Relaxed structures: Mg2TiO4

One point defect at a time was put into Mg2TiO4: O vacancy (next to 3 Mg and 1 Ti); Mg-on-Ti antisite. The perfect cell has 28 atoms. Its lattice was held, and the atoms relaxed.

A neutral O vacancy (next to 3 Mg and 1 Ti) in Mg2TiO4 (Imma), 28-atom cell, spin-polarized, relaxed in PBE (VASP):
27
Lattice="-5.9855 0 0 0 -6.0177 0 0 0 8.5412" pbc="T T T"
O -4.368 -4.513 0.049
O -1.618 -4.513 0.049
Mg 0 -1.592 1.088
O -2.993 -5.904 1.948
O -2.993 -3.041 1.948
Mg -4.427 -4.444 2.136
Mg -1.559 -4.444 2.136
O 0 -3.146 2.302
Mg -2.993 -1.457 3.118
O -4.629 -4.566 4.197
O -1.356 -4.566 4.197
Ti 0 -2.982 4.255
O -4.638 -1.467 4.271
O -1.348 -1.467 4.271
Ti 0 -5.991 4.454
Mg -2.993 -4.54 5.398
O 0 -2.945 6.189
O 0 -0.095 6.286
Mg -4.467 -1.545 6.415
Mg -1.518 -1.545 6.415
O -2.993 -2.952 6.577
O -2.993 -0.098 6.584
Mg 0 -4.485 7.441
Ti -2.993 -6.016 8.525
Ti -2.993 -3.009 8.532
O -4.367 -1.507 8.501
O -1.618 -1.507 8.501

A neutral Mg-on-Ti antisite in Mg2TiO4 (Imma), 28-atom cell, spin-polarized, relaxed in PBE (VASP):
{"group": "P2/m", "cell": {"a": 6.018, "b": 5.986, "c": 8.541, "beta": 90.0}, "sites": [["Mg", "1b", 0, 0.5, 0], ["Mg", "2m", 0.2548, 0, 0.1325], ["Mg", "2n", 0.2499, 0.5, 0.368], ["Mg", "4o", 0.2495, 0.2499, 0.7534], ["O", "2m", 0.0114, 0, 0.728], ["O", "2m", 0.4851, 0, 0.7256], ["O", "2n", 0.0178, 0.5, 0.7595], ["O", "2n", 0.4859, 0.5, 0.769], ["O", "4o", 0.2497, 0.2226, 0.5029], ["O", "4o", 0.2631, 0.2696, 0.9969], ["Ti", "1c", 0, 0, 0.5], ["Ti", "1e", 0.5, 0.5, 0], ["Ti", "1g", 0.5, 0, 0.5]]}
